Relaxed structures: TiMn2Pt3

Films of TiMn2Pt3 with (010) faces were cut to different thicknesses. Each has the bulk's composition, and bare surfaces. Indices refer to the conventional cell of the ordered crystal (Cmmm). On the tetragonal axes of the simpler crystal in which Ti and Mn aren't told apart, (010) is of the type {110}. The in-plane lattice was held at the bulk's, and all atoms relaxed.

TiMn2Pt3 (Cmmm), spin-polarized, not the ground state, relaxed in r2SCAN (doubtful):
{"group": "Cmmm", "cell": {"a": 4.025, "b": 12.14, "c": 7.391}, "sites": [["Mn", "2a", 0, 0, 0], ["Mn", "2d", 0, 0, 0.5], ["Mn", "4j", 0, 0.3324, 0.5], ["Pt", "4l", 0, 0.5, 0.2508], ["Pt", "8n", 0, 0.1667, 0.248], ["Ti", "4i", 0, 0.3355, 0]]}

The (010) surface of TiMn2Pt3 (Cmmm), 5.9 Å film, spin-polarized, not the ground state, relaxed in PBEsol:
12
Lattice="7.4254 0 0 0 3.9279 0 0 0 16.9968" pbc="T T F"
Mn 3.713 0 6.313
Pt 1.829 1.964 6.615
Pt 5.597 1.964 6.615
Ti 0 0 6.677
Pt 1.943 0 8.498
Pt 5.482 0 8.498
Mn 0 1.964 8.498
Mn 3.713 1.964 8.498
Ti 0 0 10.32
Pt 1.829 1.964 10.382
Pt 5.597 1.964 10.382
Mn 3.713 0 10.684

The (010) surface of TiMn2Pt3 (Cmmm), 5.9 Å film, spin-polarized, not the ground state, relaxed in r2SCAN (doubtful):
12
Lattice="7.3944 0 0 0 4.0248 0 0 0 16.9968" pbc="T T F"
Mn 3.697 0 6.26
Ti 0 0 6.517
Pt 1.808 2.012 6.572
Pt 5.587 2.012 6.572
Pt 1.872 0 8.498
Pt 5.523 0 8.498
Mn 0 2.012 8.498
Mn 3.697 2.012 8.498
Pt 1.808 2.012 10.425
Pt 5.587 2.012 10.425
Ti 0 0 10.48
Mn 3.697 0 10.737

The (010) surface of TiMn2Pt3 (Cmmm), 11.8 Å film, spin-polarized, not the ground state, relaxed in PBEsol:
24
Lattice="7.4254 0 0 0 3.9279 0 0 0 22.893" pbc="T T F"
Mn 3.713 0 6.314
Pt 1.851 1.964 6.621
Pt 5.575 1.964 6.621
Ti 0 0 6.668
Pt 1.917 0 8.511
Pt 5.509 0 8.511
Mn 0 1.964 8.464
Mn 3.713 1.964 8.457
Ti 0 0 10.302
Mn 3.713 0 10.491
Pt 1.816 1.964 10.47
Pt 5.61 1.964 10.47
Pt 1.816 0 12.423
Pt 5.61 0 12.423
Mn 3.713 1.964 12.402
Ti 0 1.964 12.591
Mn 0 0 14.429
Mn 3.713 0 14.436
Pt 1.917 1.964 14.382
Pt 5.509 1.964 14.382
Ti 0 1.964 16.225
Pt 1.851 0 16.272
Pt 5.575 0 16.272
Mn 3.713 1.964 16.579

The (010) surface of TiMn2Pt3 (Cmmm), 11.8 Å film, spin-polarized, not the ground state, relaxed in r2SCAN (doubtful):
24
Lattice="7.3944 0 0 0 4.0248 0 0 0 22.893" pbc="T T F"
Mn 3.697 0 6.153
Ti 0 0 6.348
Pt 1.736 2.012 6.493
Pt 5.658 2.012 6.493
Mn 3.697 2.012 8.31
Pt 1.845 0 8.414
Pt 5.55 0 8.414
Mn 0 2.012 8.475
Ti 0 0 10.435
Mn 3.697 0 10.412
Pt 1.862 2.012 10.438
Pt 5.533 2.012 10.438
Pt 1.862 0 12.455
Pt 5.533 0 12.455
Ti 0 2.012 12.458
Mn 3.697 2.012 12.481
Mn 0 0 14.418
Pt 1.845 2.012 14.479
Pt 5.55 2.012 14.479
Mn 3.697 0 14.583
Pt 1.736 0 16.4
Pt 5.658 0 16.4
Ti 0 2.012 16.545
Mn 3.697 2.012 16.74

The (010) surface of TiMn2Pt3 (Cmmm), 17.7 Å film, spin-polarized, not the ground state, relaxed in PBEsol:
36
Lattice="7.4254 0 0 0 3.9279 0 0 0 28.7893" pbc="T T F"
Mn 3.713 0 6.315
Pt 1.853 1.964 6.625
Pt 5.573 1.964 6.625
Ti 0 0 6.668
Pt 1.916 0 8.514
Pt 5.509 0 8.514
Mn 0 1.964 8.464
Mn 3.713 1.964 8.462
Ti 0 0 10.309
Mn 3.713 0 10.497
Pt 1.815 1.964 10.467
Pt 5.61 1.964 10.467
Pt 1.821 0 12.423
Pt 5.604 0 12.423
Mn 3.713 1.964 12.399
Ti 0 1.964 12.586
Mn 0 0 14.395
Mn 3.713 0 14.395
Pt 1.911 1.964 14.395
Pt 5.514 1.964 14.395
Ti 0 1.964 16.204
Pt 1.821 0 16.367
Pt 5.604 0 16.367
Mn 3.713 1.964 16.391
Mn 3.713 0 18.292
Pt 1.815 1.964 18.322
Pt 5.61 1.964 18.322
Ti 0 0 18.48
Pt 1.916 0 20.275
Pt 5.509 0 20.275
Mn 0 1.964 20.326
Mn 3.713 1.964 20.327
Ti 0 0 22.122
Pt 1.853 1.964 22.165
Pt 5.573 1.964 22.165
Mn 3.713 0 22.474

The (010) surface of TiMn2Pt3 (Cmmm), 17.7 Å film, spin-polarized, not the ground state, relaxed in r2SCAN (doubtful):
36
Lattice="7.3944 0 0 0 4.0248 0 0 0 28.7893" pbc="T T F"
Mn 3.697 0 6.067
Ti 0 0 6.249
Pt 1.747 2.012 6.406
Pt 5.648 2.012 6.406
Mn 3.697 2.012 8.232
Pt 1.84 0 8.328
Pt 5.555 0 8.328
Mn 0 2.012 8.37
Ti 0 0 10.336
Mn 3.697 0 10.325
Pt 1.845 2.012 10.353
Pt 5.55 2.012 10.353
Pt 1.84 0 12.37
Pt 5.554 0 12.37
Ti 0 2.012 12.396
Mn 3.697 2.012 12.355
Mn 0 0 14.395
Mn 3.697 0 14.395
Pt 1.859 2.012 14.395
Pt 5.535 2.012 14.395
Pt 1.84 0 16.419
Pt 5.554 0 16.419
Ti 0 2.012 16.394
Mn 3.697 2.012 16.434
Pt 1.845 2.012 18.436
Pt 5.55 2.012 18.436
Ti 0 0 18.454
Mn 3.697 0 18.465
Mn 0 2.012 20.42
Pt 1.84 0 20.461
Pt 5.555 0 20.461
Mn 3.697 2.012 20.557
Pt 1.747 2.012 22.384
Pt 5.648 2.012 22.384
Ti 0 0 22.54
Mn 3.697 0 22.722
